Relaxed structures: CdHg5Te6

One point defect at a time was put into CdHg5Te6: Te vacancy (site 2 of 6); Cd-on-Hg antisite (site 2 of 5). The perfect cell has 24 atoms. Its lattice was held, and the atoms relaxed.

CdHg5Te6 (Pm), relaxed in r2SCAN (VASP):
{"group": "Pm", "cell": {"a": 8.049, "b": 4.655, "c": 11.387, "beta": 90.08}, "sites": [["Cd", "1b", 0.1663, 0.5, 0.3329], ["Hg", "1a", 0.3332, 0, 0.6666], ["Hg", "1a", 0.6662, 0, 0.3338], ["Hg", "1a", 0, 0, 0.0001], ["Hg", "1b", 0.5, 0.5, 0.9998], ["Hg", "1b", 0.8337, 0.5, 0.6668], ["Te", "1a", 0.0003, 0, 0.2505], ["Te", "1a", 0.3334, 0, 0.9164], ["Te", "1a", 0.6669, 0, 0.5837], ["Te", "1b", 0.1669, 0.5, 0.5826], ["Te", "1b", 0.4996, 0.5, 0.25], ["Te", "1b", 0.8335, 0.5, 0.9167]]}

CdHg5Te6 (Pm), relaxed in PBEsol (VASP):
{"group": "Pm", "cell": {"a": 7.97, "b": 4.613, "c": 11.279, "beta": 90.14}, "sites": [["Cd", "1b", 0.1664, 0.5, 0.3329], ["Hg", "1a", 0.3332, 0, 0.6665], ["Hg", "1a", 0.6662, 0, 0.3337], ["Hg", "1a", 0, 0, 0.0003], ["Hg", "1b", 0.5, 0.5, 0.9998], ["Hg", "1b", 0.8337, 0.5, 0.6668], ["Te", "1a", 0.0003, 0, 0.2506], ["Te", "1a", 0.3334, 0, 0.9163], ["Te", "1a", 0.667, 0, 0.5837], ["Te", "1b", 0.1668, 0.5, 0.5826], ["Te", "1b", 0.4996, 0.5, 0.25], ["Te", "1b", 0.8336, 0.5, 0.9167]]}

A neutral Te vacancy (site 2 of 6) in CdHg5Te6 (Pm), 24-atom cell, relaxed in r2SCAN (VASP) (doubtful: the result may have an error that comes from the set-up or the analysis):
23
Lattice="-8.0488 4.6546 -0.0059 8.0488 4.6546 0.0059 -0.0083 -4.6546 -11.387" pbc="T T T"
Hg -3.358 2.327 -11.362
Hg -0.233 -4.177 -11.146
Hg -0.233 -0.478 -11.146
Te 4.196 2.327 -8.84
Te -3.923 2.327 -8.517
Te 0.224 -0.007 -8.418
Te 0.224 4.662 -8.418
Cd -1.233 2.327 -7.693
Cd -1.306 -2.327 -7.633
Hg -4.951 -0.166 -7.498
Hg 3.098 0.166 -7.492
Te -1.291 2.327 -4.789
Te 2.876 0.108 -4.654
Te 6.815 2.327 -4.733
Te 2.876 4.547 -4.654
Hg -6.481 2.327 -4.422
Hg 1.253 2.327 -3.653
Hg -2.403 0.002 -3.561
Hg -2.403 4.652 -3.561
Hg 0.734 6.982 -1.035
Te 1.605 2.327 -0.858
Te -2.786 4.412 -0.81
Te 5.262 4.898 -0.804

A neutral Te vacancy (site 2 of 6) in CdHg5Te6 (Pm), 24-atom cell, relaxed in PBEsol (VASP) (doubtful: the result may have an error that comes from the set-up or the analysis):
23
Lattice="-7.9703 4.6127 -0.0094 7.9703 4.6127 0.0094 -0.0133 -4.6127 -11.2786" pbc="T T T"
Hg -3.425 2.306 -11.253
Hg -0.188 -4.181 -11.054
Hg -0.188 -0.432 -11.054
Te 4.197 2.306 -8.771
Te -3.857 2.306 -8.422
Te 0.24 -0.003 -8.327
Te 0.24 4.616 -8.327
Cd -1.198 2.306 -7.572
Cd -1.266 -2.306 -7.541
Hg -4.924 -0.159 -7.469
Hg 3.047 0.159 -7.459
Te -1.225 2.306 -4.71
Te 6.72 2.306 -4.665
Te 2.872 0.085 -4.627
Te 2.872 4.527 -4.627
Hg -6.455 2.306 -4.325
Hg 1.345 2.306 -3.644
Hg -2.402 0.026 -3.52
Hg -2.402 4.586 -3.52
Hg 0.41 6.919 -1.132
Te 1.62 2.306 -0.847
Te -2.744 4.359 -0.774
Te 5.226 4.866 -0.765

A neutral Cd-on-Hg antisite (site 2 of 5) in CdHg5Te6 (Pm), 24-atom cell, relaxed in r2SCAN (VASP):
24
Lattice="-8.0488 4.6546 -0.0059 8.0488 4.6546 0.0059 -0.0083 -4.6546 -11.387" pbc="T T T"
Hg -8.056 -0.001 -11.392
Hg -0.007 0.001 -11.386
Te -0.01 -0.001 -8.536
Te -4.028 2.327 -8.542
Te 4.019 2.327 -8.538
Te -0.01 4.656 -8.536
Cd -1.347 -2.327 -7.596
Hg 2.68 0 -7.584
Cd -1.343 2.327 -7.6
Hg 2.68 4.654 -7.584
Te -1.346 2.327 -4.756
Te 2.676 -0.003 -4.736
Te 6.707 2.327 -4.746
Te 2.676 4.657 -4.736
Hg -2.684 0.001 -3.797
Hg 1.336 2.327 -3.792
Hg -2.684 4.654 -3.797
Cd 1.335 6.982 -3.795
Te -2.684 4.655 -0.953
Te 1.341 6.982 -0.953
Te 1.34 2.327 -0.947
Te 5.365 4.654 -0.947
Hg -4.023 2.327 -0.004
Hg 4.024 2.327 0.002

A neutral Cd-on-Hg antisite (site 2 of 5) in CdHg5Te6 (Pm), 24-atom cell, relaxed in PBEsol (VASP):
24
Lattice="-7.9703 4.6127 -0.0094 7.9703 4.6127 0.0094 -0.0133 -4.6127 -11.2786" pbc="T T T"
Hg -7.982 -0.001 -11.286
Hg -0.012 0.001 -11.277
Te -0.014 -0.001 -8.454
Te -3.992 2.306 -8.463
Te 3.977 2.306 -8.455
Te -0.014 4.613 -8.454
Cd -1.337 -2.306 -7.524
Hg -5.32 0 -7.52
Hg 2.65 0 -7.511
Cd -1.334 2.306 -7.527
Te 2.648 -0.003 -4.69
Te -1.335 2.306 -4.71
Te 6.639 2.306 -4.698
Te 2.648 4.615 -4.69
Hg -2.659 0.001 -3.763
Hg 1.321 2.306 -3.755
Hg -2.659 4.612 -3.763
Cd 1.32 6.919 -3.759
Te 1.326 2.306 -0.937
Te -2.658 4.613 -0.945
Te 5.312 4.612 -0.936
Te 1.327 6.919 -0.944
Hg -3.984 2.306 -0.007
Hg 3.985 2.306 0.004
